Relaxed structures: LiAgAl2Se4

In LiAgAl2Se4, every Ag atom was replaced by Na or Au. Each began in the structure of LiAgAl2Se4, and the atoms and the lattice relaxed within its symmetry.

LiAgAl2Se4 (I-42m), relaxed in PBEsol (VASP):
{"group": "I-42m", "cell": {"a": 5.521, "c": 12.227}, "sites": [["Ag", "2b", 0, 0, 0.5], ["Al", "4d", 0, 0.5, 0.25], ["Li", "2a", 0, 0, 0], ["Se", "8i", 0.2414, 0.2414, 0.8659]]}

LiAgAl2Se4 (I-42m), relaxed in HSE03 (VASP):
{"group": "I-42m", "cell": {"a": 5.541, "c": 12.401}, "sites": [["Ag", "2b", 0, 0, 0.5], ["Al", "4d", 0, 0.5, 0.25], ["Li", "2a", 0, 0, 0], ["Se", "8i", 0.2402, 0.2402, 0.8632]]}

LiAgAl2Se4 (I-42m), relaxed in BLYP (SIESTA):
{"group": "I-42m", "cell": {"a": 5.72, "c": 12.675}, "sites": [["Ag", "2b", 0, 0, 0.5], ["Al", "4d", 0, 0.5, 0.25], ["Li", "2a", 0, 0, 0], ["Se", "8i", 0.2381, 0.2381, 0.8632]]}

LiNaAl2Se4 (I-42m), relaxed in r2SCAN (GPAW):
{"group": "I-42m", "cell": {"a": 5.544, "c": 12.951}, "sites": [["Al", "4d", 0, 0.5, 0.25], ["Li", "2a", 0, 0, 0], ["Na", "2b", 0, 0, 0.5], ["Se", "8i", 0.2369, 0.2369, 0.8586]]}

LiNaAl2Se4 (I-42m), relaxed in HSE06 (VASP):
{"group": "I-42m", "cell": {"a": 5.537, "c": 12.94}, "sites": [["Al", "4d", 0, 0.5, 0.25], ["Li", "2a", 0, 0, 0], ["Na", "2b", 0, 0, 0.5], ["Se", "8i", 0.236, 0.236, 0.8584]]}

LiAuAl2Se4 (I-42m), relaxed in r2SCAN (GPAW):
{"group": "I-42m", "cell": {"a": 5.546, "c": 12.28}, "sites": [["Al", "4d", 0, 0.5, 0.25], ["Au", "2b", 0, 0, 0.5], ["Li", "2a", 0, 0, 0], ["Se", "8i", 0.2413, 0.2413, 0.8644]]}

LiAuAl2Se4 (I-42m), relaxed in HSE03 (VASP):
{"group": "I-42m", "cell": {"a": 5.541, "c": 12.248}, "sites": [["Al", "4d", 0, 0.5, 0.25], ["Au", "2b", 0, 0, 0.5], ["Li", "2a", 0, 0, 0], ["Se", "8i", 0.2415, 0.2415, 0.8646]]}

LiAuAl2Se4 (I-42m), relaxed in HSE06 (VASP):
{"group": "I-42m", "cell": {"a": 5.537, "c": 12.237}, "sites": [["Al", "4d", 0, 0.5, 0.25], ["Au", "2b", 0, 0, 0.5], ["Li", "2a", 0, 0, 0], ["Se", "8i", 0.2415, 0.2415, 0.8646]]}

LiAuAl2Se4 (I-42m), relaxed in BLYP (SIESTA):
{"group": "I-42m", "cell": {"a": 5.719, "c": 12.645}, "sites": [["Al", "4d", 0, 0.5, 0.25], ["Au", "2b", 0, 0, 0.5], ["Li", "2a", 0, 0, 0], ["Se", "8i", 0.2377, 0.2377, 0.8634]]}

LiNaAl2Se4 (I-42m), held on the lattice of LiAgAl2Se4, relaxed in PBEsol (VASP):
{"group": "I-42m", "cell": {"a": 5.521, "c": 12.227}, "sites": [["Al", "4d", 0, 0.5, 0.25], ["Li", "2a", 0, 0, 0], ["Na", "2b", 0, 0, 0.5], ["Se", "8i", 0.2325, 0.2325, 0.8626]]}

LiNaAl2Se4 (I-42m), held on the lattice of LiAgAl2Se4, relaxed in r2SCAN (GPAW):
{"group": "I-42m", "cell": {"a": 5.545, "c": 12.392}, "sites": [["Al", "4d", 0, 0.5, 0.25], ["Li", "2a", 0, 0, 0], ["Na", "2b", 0, 0, 0.5], ["Se", "8i", 0.2349, 0.2349, 0.8611]]}

LiNaAl2Se4 (I-42m), held on the lattice of LiAgAl2Se4, relaxed in HSE06 (VASP):
{"group": "I-42m", "cell": {"a": 5.537, "c": 12.394}, "sites": [["Al", "4d", 0, 0.5, 0.25], ["Li", "2a", 0, 0, 0], ["Na", "2b", 0, 0, 0.5], ["Se", "8i", 0.2339, 0.2339, 0.8609]]}
